HgFeAl4Se8 (F-43m)

HgFeAl4Se8 was derived from HgFeAl4S8 (F-43m; itself made from FeCr2S4 by substitution) by replacing S by Se.

How was it computed?
The geometry is from PBEsol (VASP, 520 eV cutoff) under symmetry constraints. Values from the machine-learned potential MACE-MPA-0 follow a separate relaxation.

Computing times, on virtual CPUs of a shared server
Method | k-points | One run
PBEsol (VASP) | 6×6×6 | 4.7 min on 2 CPUs
r2SCAN+rVV10 (VASP) | 6×6×6 | 18 min on 2 CPUs
MACE-MPA-0 | n/a | under 1 s on 1 CPU
One run is the wall time to compute the 14-atom cell from scratch, at fixed geometry with those k-points, plus any analysis of its bands, orbitals and charges, which differs between methods.

Bulk HgFeAl4Se8 was computed with parallel spins. At its relaxed geometry under PBEsol, one antiparallel start ends within 15 meV per magnetic atom, so the true order is left open.

Where are the atoms?
{"space_group": "F-43m (No. 216)", "abc_angstrom": [10.681, 10.681, 10.681], "angles": [90, 90, 90], "sites": [["Al", "16e", 0.1258, 0.1258, 0.1258], ["Se", "16e", 0.111, 0.111, 0.889], ["Se", "16e", 0.1322, 0.1322, 0.3678], ["Fe", "4b", 0, 0, 0.5], ["Hg", "4d", 0.25, 0.25, 0.75]]}

Al has 6 Se at 2.54 to 2.59 Å; Fe has 4 Se at 2.45 Å; Hg has 4 Se at 2.57 Å.

What does the calculation predict?
Property | PBEsol | MACE-MPA-0
Formation energy (eV/atom) | −0.622 | −0.625
Spin moment per atom (μB) | 0.29 | n/a
Volume per atom (Å³) | 21.76 | 22.58
Bulk modulus (GPa) | n/a | 64

It has no band gap in PBEsol.

What is known of its stability?
At 0 K, MACE-MPA-0 finds no imaginary vibration at the zone centre.